Relaxed structures: Cd2SSe

The amount of Cl in Cd2SSe was varied, by putting it in place of one S atom in cells of 36 and 16 atoms. In each cell the atoms and the lattice relaxed.

Cl substituting for S in Cd2SSe (P3m1), 11.1% Cl, relaxed in PBEsol (VASP):
{"group": "R3m", "cell": {"a": 12.735, "c": 20.747}, "sites": [["Cd", "3a", 0, 0, 0.2287], ["Cd", "3a", 0, 0, 0.5499], ["Cd", "3a", 0, 0, 0.8849], ["Cd", "9b", 0.0895, 0.5448, 0.7234], ["Cd", "9b", 0.1101, 0.2201, 0.7247], ["Cd", "9b", 0.1109, 0.5555, 0.0595], ["Cd", "18c", 0.0016, 0.3335, 0.5521], ["Cl", "3a", 0, 0, 0.0967], ["S", "3a", 0, 0, 0.4279], ["S", "3a", 0, 0, 0.7633], ["S", "18c", 0.0026, 0.3357, 0.43], ["Se", "9b", 0.1081, 0.5541, 0.9308], ["Se", "9b", 0.1104, 0.2208, 0.5974], ["Se", "9b", 0.1108, 0.2217, 0.9312]]}

Cl substituting for S in Cd2SSe (P3m1), 25% Cl, relaxed in PBEsol (VASP):
16
Lattice="-6.9293 3.7069 2.1376 -6.9293 -3.7046 -2.1415 0.0024 -7.4116 4.2791" pbc="T T T"
Cd -7.005 -4.923 0.025
Cd -3.425 -0.159 0.004
Se -13.002 -0.034 -0.006
Se -6.073 0.021 0.028
Cd -10.355 0.077 0.137
Cd -3.405 -3.614 1.981
Cd -6.793 -8.65 2.145
Se -13.028 -3.69 2.112
Cd -10.372 -3.702 2.132
Se -6.041 -3.711 2.149
S -9.544 -1.27 2.132
Cd -7.005 -1.266 2.137
S -2.614 -1.212 2.168
S -9.558 -4.923 4.248
Cd -7.019 -4.93 4.26
Cl -2.591 -4.934 4.267
